Crystal record: AuCu6In2 (C2/m)

AuCu6In2 was modelled from AuAg6In2 (C2/m) by replacing Ag by Cu.

How was it computed?
We optimised the atoms and lattice with plane-wave r2SCAN, keeping the symmetry. For comparison we relaxed it with the hybrid HSE06 and the machine-learned potential PET-OMat-S.

Computing times, on virtual CPUs of a shared AMD EPYC server
Method | k-points | One run
r2SCAN | 8×8×4 | 2.2 min on 1 CPU
HSE06 | 8×8×4 | 2.3 min on 8 CPUs
PET-OMat-S | n/a | under 1 s on 1 CPU
One run is the wall time to compute the 9-atom cell from scratch, at fixed geometry with those k-points, plus any analysis of its bands, orbitals and charges, which differs between methods.

r2SCAN: This metal's shear constants change too much with the k-mesh or smearing to give. HSE06 tends to make a metal's bands too wide and its moments too large, so a GGA is often nearer to measurement. The density of states is a broadened average over interpolated bands, and can be 20% or more from the value at the Fermi level itself.

Where are the atoms?
Monoclinic, C2/m (No. 12), with a = 8.579 Å, b = 3.852 Å, c = 8.179 Å, β = 107.9°
Cu 4i (0.009, 0, 0.350), 4i (0.341, 0, 0.121), 4i (0.347, 0, 0.448)
In 4i (0.681, 0, 0.237)
Au 2a (0, 0, 0)

What does the calculation predict?
Property | Method and value
Formation energy (eV/atom) | r2SCAN gives −0.013, HSE06 gives −0.066, PET-OMat-S gives −0.004
Volume per atom (Å³) | r2SCAN gives 14.29, HSE06 gives 14.72, PET-OMat-S gives 14.71
Bulk modulus (GPa) | r2SCAN gives 127, PET-OMat-S gives 112
Density of states within 0.4 eV of E_F (states/eV per atom) | r2SCAN gives 0.29, HSE06 gives 0.24

It has no band gap in r2SCAN. It has none in HSE06 either.

What is known of its stability?
At 0 K, PBEsol in a DFT program finds no imaginary vibration at the zone centre, though PET-OMat-S finds a vibration that is very soft or unstable.